CrRu2Zn2 (I4/mmm)

The starting structure is a calculated one from the Alexandria database (agm005925280).

r2SCAN: meta-GGA DFT (our DFT code), gave the structure
HSE06: hybrid DFT (our DFT code), at the r2SCAN geometry
PBEsol: plane-wave DFT (our DFT code), relaxed for itself
MACE-MPA-0: machine-learned potential, relaxed for itself

Computing times, on virtual CPUs of a shared AMD EPYC server
Method | k-points | One run
r2SCAN (our DFT code) | 14×14×14 | 96 s on 1 CPU
r2SCAN (VASP) | 14×14×14 | not given
PBEsol (our DFT code) | 14×14×14 | 64 s on 1 CPU
mBEEF (VASP) | 14×14×14 | not given
r2SCAN (our DFT code, second run) | 14×14×14 | 48 s on 1 CPU
HSE06 (our DFT code) | 13×13×13 | 73 s on 16 CPUs
MACE-MPA-0 | n/a | under 1 s on 1 CPU
PBEsol+DMFT (w2dynamics) | 12×12×12 | not given
One run is the wall time to compute the 5-atom cell from scratch, at fixed geometry with those k-points, plus any analysis of its bands, orbitals and charges, which differs between methods. DMFT's k-points and times are for primitive cells, which can have fewer atoms, and one run covers its bands and all the iterations of its loop.

The properties listed below are for a state with no moment on Cr. Bulk CrRu2Zn2 was computed without spin, since parallel spins gain little or nothing in it. At its relaxed geometry under PBEsol, an antiparallel start keeps its moments and ends about 10 meV per magnetic atom lower, which may be the k-mesh's error, so whether it is magnetic is left open. HSE06 tends to make a metal's bands too wide and its moments too large, so a GGA is often nearer to measurement. The density of states is a broadened average over interpolated bands, and can be 20% or more from the value at the Fermi level itself.

Tetragonal, I4/mmm (No. 139), with a = 2.891 Å, c = 15.739 Å
Cr 2a (0, 0, 0)
Zn 4e (0, 0, 0.1990)
Ru 4e (0, 0, 0.4072)

Method | Formation energy (eV/atom) | Volume per atom (Å³) | Bulk modulus (GPa) | Density of states within 0.4 eV of E_F (states/eV per atom)
r2SCAN | 0.024 | 13.15 | n/a | 0.71
HSE06 | n/a | n/a | n/a | 0.33
PBEsol | 0.003 | 12.99 | n/a | 0.77
MACE-MPA-0 | −0.024 | 13.58 | 161 | n/a

It has no band gap in r2SCAN, and the states at the Fermi level are mainly Ru d and Cr d. It has none in HSE06 either. Dynamical mean-field theory (PBEsol+DMFT in w2dynamics; U = 4.5 eV and J = 0.7 eV on Cr d; U = 4.7 eV and J = 0.62 eV on Ru d) describes the paramagnet at 600 K. Such results depend on U and J. The paramagnet is a Fermi liquid. It has a mass enhancement of 1.4 and no large unscreened d moment.

At 0 K, MACE-MPA-0 finds it unstable, with imaginary vibration in a supercell of 80 atoms (down to 36i cm⁻¹). In r2SCAN it is unstable against its elements.